Relaxed structures from a DFT study of C on Zn's site in ZnSe (F-43m)

They can include metastable forms and reference structures, such as a clean host or a free molecule. Learned potentials proposed many of the starting structures, and made any amorphous part.

A periodic cell (CSe27Zn26, charge +1, net moment 1 μB), relaxed in DD-RSH-CAM:
54
Lattice="-8.4998 0 8.4998 0 8.4998 8.4998 -8.4998 8.4998 0" pbc="T T T"
Zn -2.859 2.825 0.063
C -0.268 0.214 0.236
Zn -2.88 0.086 2.844
Zn -0.104 2.828 2.822
Zn -8.438 5.692 2.774
Zn -2.884 5.691 2.843
Zn -5.72 8.398 2.767
Se -4.289 4.25 4.249
Se -7.127 7.094 4.26
Se -9.955 9.928 4.282
Zn -8.418 2.786 5.669
Zn -2.882 2.858 5.691
Zn -5.691 5.665 5.651
Zn -2.81 8.392 5.675
Zn -8.542 8.512 5.689
Se -12.781 9.857 7.04
Se -9.895 12.755 7.048
Se -7.125 4.266 7.086
Se -9.951 7.065 7.063
Se -4.301 7.095 7.089
Se -7.102 9.922 7.062
Zn -5.7 2.794 8.377
Zn -2.81 5.695 8.394
Zn -8.544 5.694 8.506
Zn -11.356 8.489 8.487
Zn -5.729 8.515 8.503
Zn -8.524 11.327 8.487
Se -15.926 9.724 9.724
Se -12.733 12.705 9.829
Se -9.789 15.9 9.752
Se -9.958 4.274 9.918
Se -12.785 7.039 9.855
Se -7.097 7.062 9.91
Se -9.921 9.885 9.887
Se -4.317 9.927 9.919
Se -7.086 12.758 9.86
Zn -5.655 5.622 11.262
Zn -8.52 8.487 11.317
Zn -11.333 11.299 11.293
Zn -5.73 11.357 11.342
Se -9.891 7.038 12.744
Se -12.737 9.83 12.699
Se -7.076 9.857 12.745
Se -15.549 12.659 12.657
Se -9.868 12.699 12.699
Se -12.7 15.509 12.664
Zn -14.153 11.273 14.114
Zn -16.894 14.138 14.13
Zn -11.3 14.121 14.118
Zn -14.169 16.864 14.132
Se -12.693 12.659 15.511
Se -15.611 15.582 15.573
Se -9.76 9.718 15.888
Zn -14.169 14.137 16.856

A periodic cell (CSe27Zn26), relaxed in DD-RSH-CAM:
54
Lattice="-8.4998 0 8.4998 0 8.4998 8.4998 -8.4998 8.4998 0" pbc="T T T"
Zn -2.784 2.791 0.035
Zn -0.023 2.801 2.791
Zn -5.683 2.878 2.818
Se -4.25 4.267 4.247
Se -7.102 7.091 4.239
Se -9.928 9.926 4.257
Zn -5.648 0.001 5.649
Zn -8.466 2.792 5.713
Zn -2.821 2.874 5.675
Zn -5.664 5.697 5.654
Zn -8.506 8.517 5.667
Zn -2.772 8.485 5.729
Se -7.078 4.27 7.08
Se -9.922 7.084 7.078
Se -4.249 7.087 7.1
Se -12.738 9.926 7.07
Se -7.086 9.926 7.083
Se -9.905 12.789 7.093
Zn -5.702 2.804 8.473
Zn -8.501 5.688 8.498
Zn -11.329 8.518 8.494
Zn -5.672 8.517 8.502
Zn -8.501 11.356 8.498
Zn -11.325 14.195 8.541
C -8.49 16.964 8.51
Se -15.744 9.802 9.745
Se -9.918 4.271 9.921
Se -12.757 7.091 9.896
Se -7.078 7.084 9.921
Se -9.914 9.927 9.914
Se -4.263 9.925 9.931
Se -12.77 12.71 9.909
Se -7.097 12.793 9.904
Se -9.909 15.686 9.893
Zn -11.342 5.699 11.336
Zn -14.221 8.5 11.275
Zn -8.496 8.517 11.327
Zn -2.854 8.499 11.35
Zn -14.174 14.147 11.328
Zn -8.551 14.202 11.316
Zn -11.345 11.324 11.351
Se -7.069 9.923 12.739
Se -15.594 12.71 12.732
Se -9.896 7.088 12.754
Se -12.744 9.861 12.759
Se -9.899 12.705 12.778
Se -12.748 15.546 12.753
Zn -14.149 11.327 14.156
Zn -11.327 14.141 14.174
Zn -16.956 14.2 14.181
Se -12.721 12.706 15.605
Se -15.607 15.697 15.6
Se -9.729 9.771 15.768
Zn -14.184 14.202 16.953

A periodic cell (CSe27Zn26, charge -2), relaxed in DD-RSH-CAM:
54
Lattice="-8.4998 0 8.4998 0 8.4998 8.4998 -8.4998 8.4998 0" pbc="T T T"
Se -7.082 7.168 4.11
Se -4.245 4.284 4.193
Se -9.961 9.911 4.169
Zn -5.5 5.946 5.527
Zn -2.923 2.77 5.619
Zn -8.512 8.539 5.591
Zn -8.475 13.984 5.58
Zn -8.185 2.932 6.113
Zn -6.664 0.377 6.552
Se -9.933 7.119 7.029
Se -9.981 12.646 7.043
Se -6.8 4.655 7.118
Se -4.095 7.177 7.099
Se -12.892 9.922 7.067
Se -7.067 9.875 7.066
C -8.08 1.503 7.557
Zn -11.395 8.542 8.418
Zn -2.774 11.101 8.445
Zn -5.644 13.951 8.411
Zn -5.489 3.096 8.508
Zn -8.469 5.804 8.489
Zn -5.625 8.5 8.519
Zn -8.503 11.315 8.484
Zn -11.138 14.257 8.561
Se -15.803 10.164 9.419
Se -9.983 4.295 9.746
Se -12.816 7.046 9.776
Se -9.925 9.872 9.9
Se -7.032 7.1 9.981
Se -4.219 9.835 10.007
Se -7.069 12.631 9.971
Se -12.575 12.835 10.031
Se -9.76 15.551 10.047
Zn -14.371 8.548 10.947
Zn -8.628 2.844 11.159
Zn -11.364 5.699 11.233
Zn -8.459 8.539 11.37
Zn -5.667 11.23 11.391
Zn -11.234 11.31 11.431
Zn -8.556 14.011 11.424
Zn -14.068 14.213 11.444
Zn -11.363 16.728 11.404
Se -12.783 9.784 12.6
Se -15.576 12.592 12.599
Se -9.874 7.004 12.689
Se -7.113 9.924 12.834
Se -9.802 12.571 13.012
Se -12.862 15.639 12.958
Zn -11.162 8.55 14.109
Zn -14.14 11.237 14.075
Zn -11.367 14.136 14.099
Se -12.671 12.554 15.532
Se -15.765 15.184 15.717
Se -9.872 9.271 16.118

A periodic cell (CSe27Zn26, charge -3, net moment 1 μB), relaxed in DD-RSH-CAM:
54
Lattice="-8.4998 0 8.4998 0 8.4998 8.4998 -8.4998 8.4998 0" pbc="T T T"
Zn -6.008 8.654 3.001
Se -4.285 4.282 4.242
Se -9.956 9.901 4.239
Se -7.19 6.98 4.366
Zn -2.792 2.865 5.582
Zn -5.673 5.692 5.71
Zn -8.601 8.483 5.687
Zn -8.586 2.751 5.836
Se -12.684 9.935 6.913
Se -7.144 4.34 7.084
Se -10.035 7.095 7.143
Se -4.253 7.095 7.125
Se -7.133 9.915 7.08
Se -9.96 12.776 7.077
Zn -5.553 2.972 8.364
Zn -8.582 5.688 8.53
Zn -11.539 8.531 8.541
Zn -5.693 8.524 8.516
Zn -8.552 11.362 8.496
Zn -11.241 14.286 8.603
Se -15.224 9.531 8.824
Se -9.983 4.242 9.924
Se -7.133 7.103 9.941
Se -9.984 9.913 9.908
Se -12.726 12.798 9.918
Se -7.143 12.765 9.932
Se -9.797 15.715 9.869
Se -12.92 7.145 10
Se -4.287 9.922 9.955
C -15.793 9.784 10.588
Zn -8.507 2.658 11.143
Zn -11.419 5.731 11.266
Zn -8.641 14.199 11.33
Zn -11.302 16.929 11.296
Zn -5.72 5.642 11.351
Zn -8.567 8.525 11.378
Zn -11.397 11.321 11.37
Zn -5.73 11.352 11.352
Se -15.654 12.671 12.66
Se -12.783 15.56 12.735
Se -9.984 7.078 12.755
Se -12.759 9.883 12.801
Se -7.13 9.928 12.789
Se -9.952 12.695 12.807
Zn -14.201 11.364 14.131
Zn -16.971 14.118 14.093
Zn -11.397 14.139 14.181
Zn -14.246 16.928 14.217
Zn -11.28 8.594 14.271
Se -15.71 15.528 15.505
Se -12.818 12.744 15.622
Se -9.85 9.792 15.772
Zn -11.331 11.282 16.932
Zn -14.275 14.275 16.958

A periodic cell (CSe27Zn26, charge -4), relaxed in DD-RSH-CAM:
54
Lattice="-8.4998 0 8.4998 0 8.4998 8.4998 -8.4998 8.4998 0" pbc="T T T"
Zn -10.173 8.903 2.114
Zn -2.992 5.803 2.933
Zn -5.785 8.523 2.854
Se -4.311 4.249 4.312
Se -7.129 7.027 4.28
Se -9.924 9.963 4.349
Zn -5.719 11.288 5.601
Zn -8.477 14.058 5.602
Zn -8.524 8.518 5.674
Zn -11.406 11.268 5.7
Zn -5.695 5.686 5.823
Se -7.188 4.147 7.003
Se -9.954 7.05 7.042
Se -4.118 7.158 6.983
Se -12.813 9.801 7.016
Se -7.046 9.866 7.133
Se -9.943 12.663 7.066
Se -9.472 1.523 7.979
Zn -5.825 2.676 8.439
Zn -8.494 5.627 8.436
Zn -5.783 14.182 8.397
Zn -11.363 2.922 8.493
Zn -2.942 5.614 8.467
Zn -11.373 8.467 8.479
Zn -5.477 8.482 8.509
Zn -8.51 11.308 8.518
Se -15.471 9.289 9.435
Se -9.775 15.245 9.722
C -8.693 1.556 9.808
Se -7.035 7.052 9.837
Se -12.869 12.626 9.829
Se -10.139 4.553 9.898
Se -12.852 7.084 9.886
Se -9.944 9.862 9.93
Se -7.003 12.636 9.938
Se -4.069 9.843 9.986
Zn -8.698 2.996 11.14
Zn -8.463 8.421 11.32
Zn -11.423 11.326 11.337
Zn -8.52 14.056 11.336
Zn -14.114 14.162 11.338
Zn -5.574 11.203 11.354
Se -15.611 12.661 12.607
Se -12.64 15.626 12.557
Se -12.804 9.842 12.746
Se -7.064 9.84 12.745
Se -9.908 7.044 12.755
Se -9.938 12.672 12.762
Zn -11.412 14.181 14.038
Zn -10.736 9.024 14.148
Zn -14.177 16.736 14.065
Zn -8.941 10.835 14.153
Se -12.8 12.734 15.504
Se -15.692 15.515 15.481

A periodic cell (CSe27Zn26, charge -1, net moment 1 μB), relaxed in HSE06:
54
Lattice="-8.4998 0 8.4998 0 8.4998 8.4998 -8.4998 8.4998 0" pbc="T T T"
Zn -2.792 2.803 0.128
Zn -0.127 2.811 2.797
Zn -2.86 5.701 2.855
Se -7.106 7.109 4.171
Se -9.987 9.865 4.215
Se -4.261 4.251 4.255
Zn -8.5 2.969 5.619
Zn -5.632 5.782 5.621
Zn -8.517 8.522 5.627
Zn -5.617 11.242 5.624
Zn -8.412 13.961 5.626
Zn -2.886 2.778 5.662
Zn -6.465 0.384 6.466
Se -7.046 4.374 7.042
Se -9.94 7.086 7.039
Se -4.178 7.103 7.104
Se -12.816 9.914 7.118
Se -7.067 9.877 7.069
Se -9.951 12.664 7.07
C -7.816 1.204 7.831
Zn -5.622 13.968 8.413
Zn -5.606 2.99 8.487
Zn -8.479 5.753 8.472
Zn -11.354 8.502 8.469
Zn -5.633 8.519 8.518
Zn -8.495 11.311 8.494
Zn -11.2 14.215 8.56
Se -15.746 9.994 9.672
Se -12.763 7.003 9.832
Se -9.839 15.709 9.836
Se -9.916 4.329 9.916
Se -7.043 7.079 9.939
Se -9.91 9.867 9.913
Se -12.696 12.797 9.939
Se -4.218 9.864 9.986
Se -7.071 12.666 9.95
Zn -14.189 8.427 11.183
Zn -8.565 14.213 11.198
Zn -11.312 11.323 11.315
Zn -8.474 8.494 11.353
Zn -5.674 11.275 11.384
Zn -14.085 14.204 11.409
Zn -11.371 16.74 11.364
Se -15.532 12.585 12.637
Se -12.69 9.811 12.696
Se -9.935 12.794 12.705
Se -9.831 6.991 12.764
Se -7.123 9.905 12.817
Se -12.887 15.66 12.886
Zn -11.411 14.204 14.081
Zn -11.192 8.41 14.181
Se -12.632 12.587 15.54
Se -15.676 15.226 15.676
Se -9.669 9.96 15.768

A periodic cell (CSe27Zn26, charge +1, net moment 1 μB), relaxed in HSE06:
54
Lattice="-8.4998 0 8.4998 0 8.4998 8.4998 -8.4998 8.4998 0" pbc="T T T"
Zn -2.855 2.807 0.101
Zn -5.713 5.679 0.085
Zn -0.141 2.809 2.817
Zn -2.85 5.661 2.812
Zn -5.722 8.385 2.79
Se -4.252 4.249 4.215
Se -7.146 7.036 4.213
Se -9.96 9.85 4.22
Zn -5.655 0.093 5.617
Zn -8.433 2.828 5.636
Zn -2.804 2.86 5.616
Zn -5.659 5.695 5.617
Zn -8.514 8.485 5.646
Zn -0.127 5.68 5.676
Zn -2.838 8.382 5.679
Zn -5.708 11.296 5.67
Se -7.079 4.272 7.04
Se -12.713 9.932 7.038
Se -4.253 7.033 7.109
Se -9.941 7.06 7.052
Se -7.115 9.88 7.08
Se -9.956 12.755 7.111
C -8.2 0.271 8.168
Zn -5.672 2.832 8.391
Zn -8.49 5.694 8.452
Zn -11.31 8.516 8.455
Zn -5.682 8.485 8.476
Zn -8.515 11.326 8.475
Zn -11.376 14.136 8.617
Se -15.766 9.737 9.575
Se -9.913 4.268 9.874
Se -12.732 7.092 9.878
Se -7.089 7.06 9.904
Se -9.939 9.919 9.901
Se -4.256 9.85 9.926
Se -7.148 12.754 9.918
Se -9.946 15.557 9.908
Se -12.848 12.653 9.95
Zn -5.736 5.623 11.346
Zn -8.494 8.518 11.271
Zn -11.386 11.275 11.346
Zn -5.656 11.36 11.265
Zn -8.655 14.136 11.336
Zn -11.37 16.852 11.332
Se -9.917 7.095 12.696
Se -7.076 9.932 12.677
Se -12.8 9.836 12.76
Se -15.661 12.703 12.768
Se -9.986 12.652 12.809
Se -12.841 15.513 12.805
Zn -11.381 14.122 14.193
Se -12.802 12.705 15.622
Se -9.609 9.731 15.734
Se -15.736 15.89 15.7

A periodic cell (CSe27Zn26, charge -1, net moment 1 μB), relaxed in DD-RSH-CAM:
54
Lattice="-8.4998 0 8.4998 0 8.4998 8.4998 -8.4998 8.4998 0" pbc="T T T"
Zn -2.769 2.777 0.121
Zn -0.096 2.792 2.776
Zn -5.664 2.779 2.886
Zn -2.847 5.695 2.857
Se -7.109 7.115 4.164
Se -9.976 9.869 4.205
Se -4.261 4.26 4.257
Zn -2.882 2.774 5.647
Zn -8.557 2.955 5.638
Zn -5.654 5.773 5.619
Zn -8.519 8.522 5.631
Zn -5.618 11.242 5.637
Zn -8.413 13.97 5.638
Zn -6.439 0.378 6.434
Se -7.066 4.362 7.039
Se -9.937 7.086 7.04
Se -4.194 7.098 7.102
Se -12.805 9.922 7.118
Se -7.07 9.878 7.076
Se -9.956 12.661 7.068
C -7.782 1.249 7.789
Zn -5.597 13.976 8.413
Zn -5.624 2.977 8.493
Zn -8.483 5.747 8.479
Zn -11.352 8.499 8.467
Zn -5.642 8.506 8.527
Zn -8.493 11.316 8.499
Zn -11.208 14.212 8.555
Se -15.748 9.944 9.655
Se -12.751 7.007 9.839
Se -9.838 15.733 9.812
Se -9.909 4.321 9.915
Se -7.049 7.075 9.948
Se -9.911 9.869 9.915
Se -7.058 12.671 9.946
Se -12.702 12.805 9.947
Se -4.221 9.867 9.982
Zn -14.187 8.442 11.18
Zn -8.551 14.229 11.172
Zn -11.314 11.317 11.313
Zn -8.477 8.492 11.363
Zn -14.086 14.212 11.431
Zn -11.371 16.748 11.364
Se -15.528 12.582 12.645
Se -12.695 9.798 12.695
Se -9.94 12.81 12.691
Se -9.831 6.995 12.774
Se -7.141 9.926 12.812
Se -12.908 15.696 12.91
Zn -11.418 14.215 14.078
Zn -11.199 8.411 14.193
Se -12.614 12.58 15.537
Se -15.687 15.241 15.707
Se -9.663 9.894 15.795

A periodic cell (CSe27Zn26, charge -1, net moment 1 μB), relaxed in r2SCAN with forces of up to 0.23 eV/Å left:
54
Lattice="-8.4998 0 8.4998 0 8.4998 8.4998 -8.4998 8.4998 0" pbc="T T T"
Zn -2.796 2.797 0.124
Zn -0.117 2.809 2.798
Zn -2.855 5.694 2.852
Se -7.1 7.114 4.175
Se -9.974 9.873 4.226
Se -4.259 4.251 4.257
Zn -8.518 2.97 5.622
Zn -5.638 5.776 5.62
Zn -8.513 8.52 5.633
Zn -5.612 11.238 5.627
Zn -8.415 13.963 5.628
Zn -2.886 2.779 5.662
Zn -6.446 0.383 6.447
Se -7.051 4.37 7.044
Se -9.938 7.087 7.047
Se -4.19 7.1 7.098
Se -12.811 9.922 7.128
Se -7.069 9.882 7.07
Se -9.949 12.657 7.067
C -7.796 1.223 7.813
Zn -5.619 13.972 8.415
Zn -5.604 3 8.492
Zn -8.476 5.753 8.473
Zn -11.35 8.503 8.47
Zn -5.638 8.517 8.511
Zn -8.498 11.31 8.497
Zn -11.211 14.207 8.544
Se -15.739 9.993 9.673
Se -12.755 7.001 9.833
Se -9.911 4.318 9.908
Se -7.047 7.087 9.938
Se -9.914 9.868 9.915
Se -7.068 12.662 9.946
Se -12.692 12.804 9.943
Se -9.873 15.674 9.868
Se -4.239 9.87 9.981
Zn -14.187 8.432 11.179
Zn -8.548 14.208 11.207
Zn -11.311 11.329 11.314
Zn -8.477 8.496 11.352
Zn -5.678 11.28 11.39
Zn -14.098 14.198 11.405
Zn -11.378 16.768 11.37
Se -12.684 9.815 12.692
Se -15.532 12.582 12.653
Se -9.942 12.801 12.699
Se -9.832 6.99 12.762
Se -7.133 9.912 12.816
Se -12.878 15.642 12.87
Zn -11.408 14.203 14.089
Zn -11.194 8.405 14.183
Se -12.637 12.587 15.543
Se -15.661 15.23 15.661
Se -9.671 9.951 15.765

A periodic cell (CSe27Zn26, charge -3, net moment 1 μB), relaxed in r2SCAN with forces of up to 0.15 eV/Å left:
54
Lattice="-8.4998 0 8.4998 0 8.4998 8.4998 -8.4998 8.4998 0" pbc="T T T"
Zn -8.498 11.161 2.663
Zn -6.007 8.662 3.015
Se -4.287 4.279 4.249
Se -9.957 9.904 4.245
Se -7.186 6.985 4.371
Zn -2.794 2.858 5.586
Zn -5.683 5.691 5.714
Zn -8.598 8.487 5.685
Zn -8.592 2.771 5.82
Se -12.679 9.928 6.912
Se -7.143 4.332 7.089
Se -10.026 7.087 7.136
Se -4.253 7.091 7.121
Se -7.132 9.916 7.083
Se -9.951 12.775 7.067
Zn -5.544 2.978 8.356
Zn -8.584 5.686 8.53
Zn -11.524 8.532 8.534
Zn -5.696 8.521 8.513
Zn -8.555 11.363 8.496
Zn -11.257 14.268 8.598
Se -15.223 9.569 8.83
Se -9.974 4.237 9.936
Se -7.136 7.099 9.941
Se -9.983 9.915 9.918
Se -12.736 12.781 9.922
Se -7.145 12.76 9.935
Se -9.844 15.667 9.913
Se -12.916 7.145 9.984
Se -4.29 9.916 9.95
C -15.782 9.798 10.608
Zn -5.718 5.643 11.348
Zn -11.423 5.731 11.262
Zn -8.634 14.191 11.349
Zn -11.313 16.937 11.313
Zn -8.566 8.526 11.38
Zn -11.395 11.328 11.376
Zn -5.728 11.35 11.35
Se -15.641 12.678 12.666
Se -12.78 15.547 12.732
Se -9.979 7.071 12.753
Se -12.764 9.895 12.796
Se -7.131 9.929 12.793
Se -9.961 12.704 12.806
Zn -14.202 11.366 14.13
Zn -16.958 14.121 14.09
Zn -11.296 8.593 14.249
Zn -11.396 14.141 14.181
Zn -14.233 16.927 14.2
Se -15.666 15.507 15.484
Se -12.812 12.739 15.611
Se -9.896 9.834 15.728
Zn -11.342 11.3 16.938
Zn -14.264 14.257 16.953

A periodic cell (CSe27Zn26, charge +1, net moment 1 μB), relaxed in DD-RSH-CAM:
54
Lattice="-8.4998 0 8.4998 0 8.4998 8.4998 -8.4998 8.4998 0" pbc="T T T"
Zn -2.841 2.791 0.089
Zn -5.721 5.686 0.074
Zn -0.128 2.798 2.805
Zn -5.731 8.393 2.781
Se -4.253 4.251 4.217
Se -7.147 7.037 4.211
Se -9.96 9.851 4.215
Zn -5.661 0.096 5.621
Zn -8.431 2.821 5.642
Zn -2.8 2.862 5.616
Zn -5.658 5.697 5.618
Zn -8.515 8.484 5.643
Zn -0.114 5.688 5.681
Zn -2.829 8.392 5.687
Zn -5.704 11.298 5.668
Se -7.081 4.273 7.041
Se -9.943 7.06 7.049
Se -12.711 9.933 7.037
Se -4.249 7.035 7.109
Se -7.116 9.881 7.079
Se -9.954 12.761 7.111
C -8.243 0.227 8.212
Zn -5.675 2.828 8.388
Zn -8.491 5.697 8.453
Zn -11.309 8.517 8.457
Zn -5.681 8.485 8.477
Zn -8.515 11.328 8.476
Zn -11.374 14.137 8.614
Se -15.774 9.735 9.575
Se -9.91 4.265 9.87
Se -12.734 7.095 9.876
Se -7.086 7.062 9.905
Se -4.253 9.849 9.926
Se -9.938 9.922 9.903
Se -12.849 12.653 9.947
Se -7.149 12.759 9.919
Se -9.933 15.575 9.891
Zn -5.734 5.622 11.346
Zn -11.349 5.66 11.308
Zn -8.496 8.516 11.273
Zn -11.386 11.276 11.348
Zn -5.653 11.362 11.262
Zn -8.651 14.139 11.332
Zn -11.37 16.854 11.332
Se -9.918 7.094 12.697
Se -7.076 9.935 12.674
Se -12.8 9.833 12.757
Se -15.66 12.704 12.766
Se -9.98 12.651 12.809
Se -12.844 15.517 12.808
Zn -11.382 14.12 14.193
Se -12.798 12.706 15.626
Se -9.618 9.724 15.746
Se -15.742 15.885 15.707

A periodic cell (CSe27Zn26, charge +1, net moment 1 μB), relaxed in r2SCAN:
54
Lattice="-8.4998 0 8.4998 0 8.4998 8.4998 -8.4998 8.4998 0" pbc="T T T"
Zn -5.661 5.668 0.111
C -8.168 8.146 0.358
Zn -2.847 0.148 2.837
Zn -0.149 2.871 2.845
Zn -5.68 8.454 2.843
Zn -5.647 2.814 2.886
Zn -8.428 5.669 2.873
Zn -2.808 5.661 2.885
Se -4.242 4.243 4.292
Se -7.061 7.072 4.308
Se -9.902 9.904 4.307
Zn -5.687 0.145 5.676
Zn -11.38 5.745 5.653
Zn -5.653 5.662 5.722
Zn -0.123 5.718 5.704
Zn -8.474 8.49 5.723
Zn -11.338 11.347 5.698
Se -7.146 4.251 7.069
Se -9.934 7.09 7.094
Se -4.251 7.144 7.076
Se -12.722 9.902 7.128
Se -7.082 9.939 7.102
Se -9.902 12.723 7.128
Zn -5.706 2.844 8.395
Zn -2.831 5.716 8.405
Zn -8.513 5.691 8.514
Zn -5.682 8.52 8.518
Zn -11.306 8.491 8.554
Zn -8.486 11.319 8.556
Se -15.758 9.619 9.77
Se -9.608 15.726 9.801
Se -9.961 4.255 9.883
Se -7.121 7.12 9.917
Se -4.249 9.953 9.888
Se -12.797 12.794 9.87
Se -12.716 7.072 9.967
Se -9.936 9.937 9.956
Se -7.063 12.712 9.971
Zn -5.71 5.718 11.318
Zn -11.386 11.392 11.303
Zn -8.518 8.524 11.361
Se -12.846 9.982 12.684
Se -15.65 12.799 12.741
Se -9.984 12.842 12.693
Se -12.792 15.654 12.732
Se -9.962 7.144 12.788
Se -7.142 9.96 12.785
Zn -11.376 8.662 14.165
Zn -14.227 11.386 14.153
Zn -8.659 11.38 14.169
Se -9.954 9.956 15.585
Se -12.839 12.843 15.551
Se -15.725 15.726 15.914
Zn -11.371 11.379 16.88

A periodic cell (CSe27Zn26, charge +1, net moment 1 μB), relaxed in r2SCAN with forces of up to 0.22 eV/Å left:
54
Lattice="-8.4998 0 8.4998 0 8.4998 8.4998 -8.4998 8.4998 0" pbc="T T T"
Zn -2.847 2.8 0.092
Zn -5.713 5.675 0.071
Zn -0.142 2.824 2.828
Zn -2.855 5.659 2.81
Zn -5.723 8.397 2.783
Se -4.256 4.248 4.223
Se -7.142 7.04 4.214
Se -9.962 9.854 4.221
Zn -5.662 0.084 5.62
Zn -8.435 2.825 5.64
Zn -2.81 2.859 5.621
Zn -5.663 5.696 5.623
Zn -8.516 8.489 5.643
Zn -0.111 5.676 5.67
Zn -2.836 8.395 5.675
Zn -5.705 11.3 5.672
Se -7.082 4.266 7.044
Se -12.72 9.925 7.036
Se -4.252 7.04 7.107
Se -9.942 7.062 7.052
Se -7.117 9.882 7.079
Se -9.952 12.754 7.104
C -8.269 0.192 8.243
Zn -5.674 2.827 8.393
Zn -8.49 5.702 8.452
Zn -11.313 8.517 8.456
Zn -5.683 8.491 8.478
Zn -8.515 11.33 8.477
Zn -11.377 14.137 8.596
Se -15.76 9.754 9.597
Se -9.913 4.268 9.871
Se -12.735 7.087 9.876
Se -7.087 7.064 9.905
Se -9.935 9.915 9.902
Se -4.256 9.854 9.925
Se -12.843 12.659 9.94
Se -7.14 12.748 9.92
Se -9.959 15.55 9.916
Zn -5.722 5.631 11.337
Zn -8.498 8.513 11.278
Zn -11.378 11.29 11.339
Zn -5.656 11.356 11.274
Zn -8.634 14.14 11.332
Zn -11.373 16.87 11.332
Se -9.92 7.084 12.699
Se -7.076 9.926 12.683
Se -12.796 9.847 12.751
Se -15.644 12.709 12.761
Se -9.974 12.659 12.802
Se -12.834 15.521 12.798
Zn -11.376 14.129 14.184
Se -12.788 12.708 15.615
Se -9.639 9.739 15.727
Se -15.722 15.852 15.685

A periodic cell (CSe27Zn26, charge -1, net moment 1 μB), relaxed in r2SCAN with forces of up to 0.13 eV/Å left:
54
Lattice="-8.4998 0 8.4998 0 8.4998 8.4998 -8.4998 8.4998 0" pbc="T T T"
Zn -2.808 2.589 0.305
Zn -0.405 2.049 1.999
Zn -8.443 5.855 2.779
Se -4.285 4.279 4.241
Se -7.049 7.204 4.217
Se -9.971 9.893 4.159
Zn -2.792 2.894 5.616
Zn -5.694 5.728 5.629
Zn -8.533 8.574 5.628
Zn -8.435 2.919 5.764
Zn -11.315 5.605 5.758
Zn -14.207 8.449 5.817
Se -12.676 9.957 7.045
Se -9.894 12.819 7.037
Se -7.008 4.302 7.14
Se -9.888 7.103 7.08
Se -4.319 7.168 7.057
Se -7.117 9.967 7.063
Zn -14.055 5.641 8.415
Zn -2.828 5.785 8.39
Zn -8.497 5.695 8.514
Zn -11.326 8.524 8.499
Zn -5.785 8.533 8.516
Zn -8.546 11.387 8.48
Zn -14.021 11.396 8.557
C -1.432 9.386 8.999
Se -15.308 9.768 9.725
Se -10.112 15.997 9.739
Se -9.869 4.239 9.916
Se -12.671 7.043 9.924
Se -9.889 9.919 9.926
Se -7.138 12.836 9.887
Se -12.615 12.86 9.935
Se -7.083 7.053 9.97
Se -4.498 9.903 10.08
Zn -11.275 5.658 11.344
Zn -14.012 8.599 11.329
Zn -11.255 11.385 11.347
Zn -8.514 8.489 11.37
Zn -5.851 11.424 11.419
Zn -14.211 14.071 11.421
Zn -3.065 8.468 11.491
Se -15.627 12.56 12.628
Se -9.829 12.833 12.748
Se -9.844 6.999 12.785
Se -12.599 9.947 12.816
Se -7.133 9.902 12.849
Se -12.815 15.476 12.878
Zn -14.139 11.424 14.133
Zn -16.721 14.113 14.126
Zn -11.24 8.453 14.188
Se -9.483 9.481 15.627
Se -12.593 12.551 15.678
Se -15.558 15.524 15.677

A periodic cell (CSe27Zn26, charge -3, net moment 1 μB), relaxed in r2SCAN with forces of up to 0.14 eV/Å left:
54
Lattice="-8.4998 0 8.4998 0 8.4998 8.4998 -8.4998 8.4998 0" pbc="T T T"
Zn -2.935 2.975 0.137
Zn -5.704 2.852 2.906
Se -7.015 7.073 4.235
Se -9.866 9.93 4.204
Se -4.224 4.284 4.254
Zn -11.277 5.642 5.646
Zn -8.435 8.524 5.612
Zn -11.278 11.351 5.645
Zn -5.581 5.74 5.742
Zn -8.501 2.653 5.847
Se -4.08 7.149 7.019
Se -12.72 9.917 7.048
Se -7.021 4.231 7.066
Se -9.864 7.101 7.061
Se -7.019 9.911 7.084
Se -9.857 12.764 7.062
Se -1.771 9.546 8.174
Zn -8.419 5.677 8.466
Zn -11.311 8.523 8.486
Zn -5.477 8.529 8.462
Zn -8.446 11.369 8.501
Zn -11.234 14.268 8.544
Zn -14.171 11.29 8.565
Se -15.627 9.815 9.754
Se -9.849 4.331 9.93
Se -12.758 7.092 9.88
Se -6.975 7.084 9.859
Se -9.865 9.917 9.918
Se -12.686 12.741 9.874
Se -7.054 12.783 9.94
Se -9.816 15.533 9.987
Se -4.305 9.926 10.076
Zn -14.212 8.604 11.242
Zn -16.896 11.265 11.181
Zn -11.32 5.696 11.287
Zn -8.401 8.486 11.311
Zn -14.103 14.14 11.314
Zn -11.265 16.923 11.294
Zn -11.303 11.368 11.366
Zn -8.553 14.137 11.4
Se -9.808 6.981 12.636
Se -12.725 9.88 12.712
Se -15.539 12.706 12.703
Se -7.047 9.905 12.759
Se -9.846 12.667 12.834
Se -12.722 15.552 12.772
Zn -10.97 8.666 13.978
Zn -14.1 11.322 14.129
Zn -16.857 14.201 14.166
Zn -14.201 16.93 14.195
C -9.706 9.788 14.899
Se -12.755 12.782 15.582
Se -15.681 15.693 15.622
Zn -14.251 14.267 16.895
